Relaxed structures: Ga2PSb

Biaxial strain was applied to Ga2PSb in the (001) plane. Positive strain is tensile. The atoms and the rest of the lattice relaxed, so that the only stress is the imposed one.

Ga2PSb (P-4m2), +0.5% biaxial strain in the (001) plane, relaxed in PBEsol (VASP):
{"group": "P-4m2", "cell": {"a": 4.096, "c": 5.766}, "sites": [["Ga", "2g", 0, 0.5, 0.2767], ["P", "1d", 0, 0, 0.5], ["Sb", "1b", 0.5, 0.5, 0]]}

Ga2PSb (P-4m2), +1.5% biaxial strain in the (001) plane, relaxed in PBEsol (VASP):
{"group": "P-4m2", "cell": {"a": 4.137, "c": 5.715}, "sites": [["Ga", "2g", 0, 0.5, 0.2766], ["P", "1d", 0, 0, 0.5], ["Sb", "1b", 0.5, 0.5, 0]]}

Ga2PSb (P-4m2), +1.5% biaxial strain in the (001) plane, other dimensions held, relaxed in PBEsol (VASP):
{"group": "P-4m2", "cell": {"a": 4.137, "c": 5.791}, "sites": [["Ga", "2g", 0, 0.5, 0.2763], ["P", "1d", 0, 0, 0.5], ["Sb", "1b", 0.5, 0.5, 0]]}
